Relaxed structures: Hf5VC4

In Hf5VC4, every V atom was replaced by Nb, Mo or Ta. Each began in the structure of Hf5VC4, and the atoms and the lattice relaxed within its symmetry.

Hf5TaC4 (P-3m1), held on the lattice of Hf5VC4, relaxed in PBEsol (VASP):
{"group": "P-3m1", "cell": {"a": 3.205, "c": 15.797}, "sites": [["C", "2d", "1/3", "2/3", 0.0864], ["C", "2d", "1/3", "2/3", 0.4192], ["Hf", "1a", 0, 0, 0], ["Hf", "2d", "1/3", "2/3", 0.6543], ["Hf", "2d", "1/3", "2/3", 0.8406], ["Ta", "1b", 0, 0, 0.5]]}
